Relaxed structures: RuRh2

One point defect at a time was put into RuRh2: Ru vacancy; Rh vacancy. The perfect cell has 27 atoms. Its lattice was held, and the atoms relaxed.

RuRh2 (I4/mmm), relaxed in r2SCAN:
{"group": "I4/mmm", "cell": {"a": 2.681, "c": 11.393}, "sites": [["Rh", "4e", 0, 0, 0.3371], ["Ru", "2a", 0, 0, 0]]}

RuRh2 (I4/mmm), relaxed in PBEsol:
{"group": "I4/mmm", "cell": {"a": 2.669, "c": 11.33}, "sites": [["Rh", "4e", 0, 0, 0.3368], ["Ru", "2a", 0, 0, 0]]}

A neutral Ru vacancy in RuRh2 (I4/mmm), 27-atom cell, relaxed in r2SCAN:
{"group": "I4/mmm", "cell": {"a": 8.043, "c": 11.393}, "sites": [["Rh", "4e", 0, 0, 0.3339], ["Rh", "16m", 0.1645, 0.1645, 0.1596], ["Rh", "16n", 0, 0.3332, 0.3356], ["Ru", "8h", 0.1662, 0.1662, 0.5], ["Ru", "8i", 0, 0.3385, 0]]}

A neutral Ru vacancy in RuRh2 (I4/mmm), 27-atom cell, relaxed in PBEsol:
{"group": "I4/mmm", "cell": {"a": 8.006, "c": 11.33}, "sites": [["Rh", "4e", 0, 0, 0.3341], ["Rh", "16m", 0.1649, 0.1649, 0.1606], ["Rh", "16n", 0, 0.3333, 0.3356], ["Ru", "8h", 0.1664, 0.1664, 0.5], ["Ru", "8i", 0, 0.3377, 0]]}

A neutral Rh vacancy in RuRh2 (I4/mmm), 27-atom cell, relaxed in r2SCAN:
{"group": "I4mm", "cell": {"a": 8.043, "c": 11.393}, "sites": [["Rh", "2a", 0, 0, 0.0036], ["Rh", "8c", 0.168, 0.168, 0.8293], ["Rh", "8c", 0.168, 0.168, 0.5045], ["Rh", "8d", 0, 0.3285, 0.3296], ["Rh", "8d", 0, 0.3337, 0.0034], ["Ru", "2a", 0, 0, 0.6657], ["Ru", "8c", 0.1668, 0.1668, 0.1665], ["Ru", "8d", 0, 0.3353, 0.667]]}

A neutral Rh vacancy in RuRh2 (I4/mmm), 27-atom cell, relaxed in PBEsol:
{"group": "I4mm", "cell": {"a": 8.006, "c": 11.33}, "sites": [["Rh", "2a", 0, 0, 0.0035], ["Rh", "8c", 0.1678, 0.1678, 0.504], ["Rh", "8c", 0.1679, 0.1679, 0.8296], ["Rh", "8d", 0, 0.3295, 0.3299], ["Rh", "8d", 0, 0.3337, 0.0033], ["Ru", "2a", 0, 0, 0.6657], ["Ru", "8c", 0.1666, 0.1666, 0.1668], ["Ru", "8d", 0, 0.3349, 0.6667]]}
